Relaxed structures: Zn4SiS6

In Zn4SiS6, every Si atom was replaced by Ge or Sn. Each began in the structure of Zn4SiS6, and the atoms and the lattice relaxed within its symmetry.

Zn4GeS6 (Cc), held on the lattice of Zn4SiS6, relaxed in PBEsol (VASP):
{"group": "Cc", "cell": {"a": 11.569, "b": 6.702, "c": 11.554, "beta": 109.48}, "sites": [["Ge", "4a", 0.2465, 0.2674, 0.4364], ["S", "4a", 0.1717, 0.2355, 0.2392], ["S", "4a", 0.176, 0.4673, 0.9948], ["S", "4a", 0.1916, 0.0021, 0.5127], ["S", "4a", 0.3681, 0.2771, 0.8071], ["S", "4a", 0.4443, 0.2573, 0.4977], ["S", "4a", 0.4941, 0.244, 0.1845], ["Zn", "4a", 0.1808, 0.2152, 0.8484], ["Zn", "4a", 0.321, 0.4243, 0.1929], ["Zn", "4a", 0.4764, 0.1062, 0.69], ["Zn", "4a", 0.4941, 0.3991, 0]]}
